Relaxed structures: TiWCN

Films of TiWCN with (11-20) faces were cut to different thicknesses. Each has the bulk's composition, and bare surfaces. The in-plane lattice was held at the bulk's, and all atoms relaxed.

TiWCN (P3m1), relaxed in LDA (Quantum ESPRESSO):
{"group": "P3m1", "cell": {"a": 2.869, "c": 5.513}, "sites": [["C", "1b", "1/3", "2/3", 0.0056], ["N", "1b", "1/3", "2/3", 0.4957], ["Ti", "1c", "2/3", "1/3", 0.7503], ["W", "1c", "2/3", "1/3", 0.2484]]}

The (11-20) surface of TiWCN (P3m1), 4.3 Å film, relaxed in LDA (Quantum ESPRESSO):
12
Lattice="5.5131 0 0 0 4.9693 0 0 0 15.8738" pbc="T T F"
C 5.473 0.737 6.65
W 4.142 4.228 6.611
Ti 1.389 4.287 6.587
N 2.775 0.693 6.673
Ti 1.386 1.598 7.937
W 4.147 1.715 7.937
N 2.748 3.29 7.937
C 5.509 3.323 7.937
N 2.775 0.693 9.201
C 5.473 0.737 9.224
W 4.142 4.228 9.263
Ti 1.389 4.287 9.287

The (11-20) surface of TiWCN (P3m1), 5.7 Å film, relaxed in LDA (Quantum ESPRESSO):
16
Lattice="5.5131 0 0 0 4.9693 0 0 0 17.3107" pbc="T T F"
C 5.496 0.72 6.644
Ti 1.409 4.278 6.576
W 4.152 4.25 6.629
N 2.751 0.686 6.704
Ti 1.368 1.647 7.914
W 4.137 1.668 7.935
N 2.761 3.3 7.915
C 5.491 3.328 7.927
N 2.761 0.816 9.396
C 5.491 0.843 9.384
Ti 1.368 4.132 9.397
W 4.137 4.152 9.375
N 2.751 3.17 10.607
Ti 1.409 1.793 10.735
W 4.152 1.766 10.682
C 5.496 3.205 10.667

The (11-20) surface of TiWCN (P3m1), 7.2 Å film, relaxed in LDA (Quantum ESPRESSO):
20
Lattice="5.5131 0 0 0 4.9693 0 0 0 18.7476" pbc="T T F"
C 5.482 0.72 6.645
W 4.153 4.231 6.611
Ti 1.402 4.292 6.595
N 2.771 0.68 6.71
Ti 1.377 1.622 7.914
W 4.141 1.683 7.938
N 2.762 3.304 7.933
C 5.493 3.323 7.919
N 2.775 0.846 9.374
C 5.477 0.849 9.374
W 4.131 4.139 9.374
Ti 1.369 4.151 9.374
Ti 1.377 1.622 10.834
W 4.141 1.683 10.81
N 2.762 3.304 10.815
C 5.493 3.323 10.828
N 2.771 0.68 12.038
C 5.482 0.72 12.103
W 4.153 4.231 12.137
Ti 1.402 4.292 12.153

The (11-20) surface of TiWCN (P3m1), 8.6 Å film, relaxed in LDA (Quantum ESPRESSO):
24
Lattice="5.5131 0 0 0 4.9693 0 0 0 20.1845" pbc="T T F"
C 5.483 0.713 6.644
W 4.153 4.23 6.607
Ti 1.406 4.29 6.581
N 2.768 0.677 6.715
Ti 1.376 1.624 7.903
W 4.144 1.677 7.942
N 2.771 3.306 7.941
C 5.488 3.323 7.921
N 2.771 0.839 9.382
C 5.481 0.843 9.362
Ti 1.372 4.145 9.364
W 4.135 4.148 9.381
Ti 1.372 1.66 10.821
W 4.135 1.663 10.803
N 2.771 3.324 10.803
C 5.481 3.328 10.822
N 2.771 0.821 12.243
W 4.144 4.162 12.242
C 5.488 0.839 12.264
Ti 1.376 4.109 12.282
N 2.768 3.162 13.469
C 5.483 3.198 13.54
W 4.153 1.745 13.578
Ti 1.406 1.806 13.603
